Relaxed structures: Fe5Co6In

Biaxial strain was applied to Fe5Co6In in the (001) plane. Positive strain is tensile. Indices refer to the conventional cell of the ordered crystal (Immm). On the cubic axes of the simpler crystal in which Fe and In aren't told apart, (001) is of the type {110}. The atoms and the rest of the lattice relaxed, so that the only stress is the imposed one.

Fe5Co6In (Immm), -1.6% biaxial strain in the (001) plane, spin-polarized, relaxed in PBEsol:
{"group": "Immm", "cell": {"a": 3.952, "b": 5.66, "c": 12.2}, "sites": [["Co", "4h", 0, 0.2705, 0.5], ["Co", "8l", 0, 0.2413, 0.1727], ["Fe", "2a", 0, 0, 0], ["Fe", "4i", 0, 0, 0.3333], ["Fe", "4j", 0, 0.5, 0.3319], ["In", "2d", 0, 0.5, 0]]}

Fe5Co6In (Immm), -1.6% biaxial strain in the (001) plane, spin-polarized, relaxed in r2SCAN:
{"group": "Immm", "cell": {"a": 4.006, "b": 5.71, "c": 12.343}, "sites": [["Co", "4h", 0, 0.2694, 0.5], ["Co", "8l", 0, 0.2415, 0.1731], ["Fe", "2a", 0, 0, 0], ["Fe", "4i", 0, 0, 0.3338], ["Fe", "4j", 0, 0.5, 0.3324], ["In", "2d", 0, 0.5, 0]]}

Fe5Co6In (Immm), -0.8% biaxial strain in the (001) plane, spin-polarized, relaxed in PBEsol:
{"group": "Immm", "cell": {"a": 3.984, "b": 5.706, "c": 12.128}, "sites": [["Co", "4h", 0, 0.2705, 0.5], ["Co", "8l", 0, 0.2405, 0.1728], ["Fe", "2a", 0, 0, 0], ["Fe", "4i", 0, 0, 0.3334], ["Fe", "4j", 0, 0.5, 0.3318], ["In", "2d", 0, 0.5, 0]]}

Fe5Co6In (Immm), -0.8% biaxial strain in the (001) plane, spin-polarized, relaxed in r2SCAN:
{"group": "Immm", "cell": {"a": 4.039, "b": 5.756, "c": 12.283}, "sites": [["Co", "4h", 0, 0.2696, 0.5], ["Co", "8l", 0, 0.2408, 0.1731], ["Fe", "2a", 0, 0, 0], ["Fe", "4i", 0, 0, 0.3339], ["Fe", "4j", 0, 0.5, 0.3323], ["In", "2d", 0, 0.5, 0]]}

Fe5Co6In (Immm), +0.8% biaxial strain in the (001) plane, spin-polarized, relaxed in PBEsol:
{"group": "Immm", "cell": {"a": 4.048, "b": 5.798, "c": 11.984}, "sites": [["Co", "4h", 0, 0.2708, 0.5], ["Co", "8l", 0, 0.2386, 0.1729], ["Fe", "2a", 0, 0, 0], ["Fe", "4i", 0, 0, 0.3339], ["Fe", "4j", 0, 0.5, 0.3314], ["In", "2d", 0, 0.5, 0]]}

Fe5Co6In (Immm), +0.8% biaxial strain in the (001) plane, spin-polarized, relaxed in r2SCAN:
{"group": "Immm", "cell": {"a": 4.104, "b": 5.849, "c": 12.163}, "sites": [["Co", "4h", 0, 0.2699, 0.5], ["Co", "8l", 0, 0.2394, 0.1731], ["Fe", "2a", 0, 0, 0], ["Fe", "4i", 0, 0, 0.334], ["Fe", "4j", 0, 0.5, 0.3321], ["In", "2d", 0, 0.5, 0]]}

Fe5Co6In (Immm), +1.6% biaxial strain in the (001) plane, spin-polarized, relaxed in PBEsol:
{"group": "Immm", "cell": {"a": 4.081, "b": 5.844, "c": 11.91}, "sites": [["Co", "4h", 0, 0.2711, 0.5], ["Co", "8l", 0, 0.2376, 0.173], ["Fe", "2a", 0, 0, 0], ["Fe", "4i", 0, 0, 0.3342], ["Fe", "4j", 0, 0.5, 0.3312], ["In", "2d", 0, 0.5, 0]]}

Fe5Co6In (Immm), +1.6% biaxial strain in the (001) plane, spin-polarized, relaxed in r2SCAN:
{"group": "Immm", "cell": {"a": 4.137, "b": 5.896, "c": 12.102}, "sites": [["Co", "4h", 0, 0.2701, 0.5], ["Co", "8l", 0, 0.2386, 0.1731], ["Fe", "2a", 0, 0, 0], ["Fe", "4i", 0, 0, 0.3341], ["Fe", "4j", 0, 0.5, 0.332], ["In", "2d", 0, 0.5, 0]]}

Fe5Co6In (Immm), +1.6% biaxial strain in the (001) plane, other dimensions held, spin-polarized, relaxed in PBEsol:
{"group": "Immm", "cell": {"a": 4.081, "b": 5.844, "c": 12.056}, "sites": [["Co", "4h", 0, 0.2712, 0.5], ["Co", "8l", 0, 0.2383, 0.173], ["Fe", "2a", 0, 0, 0], ["Fe", "4i", 0, 0, 0.3337], ["Fe", "4j", 0, 0.5, 0.3315], ["In", "2d", 0, 0.5, 0]]}

Fe5Co6In (Immm), +1.6% biaxial strain in the (001) plane, other dimensions held, spin-polarized, relaxed in r2SCAN:
{"group": "Immm", "cell": {"a": 4.137, "b": 5.896, "c": 12.222}, "sites": [["Co", "4h", 0, 0.2702, 0.5], ["Co", "8l", 0, 0.2391, 0.1732], ["Fe", "2a", 0, 0, 0], ["Fe", "4i", 0, 0, 0.3338], ["Fe", "4j", 0, 0.5, 0.3321], ["In", "2d", 0, 0.5, 0]]}
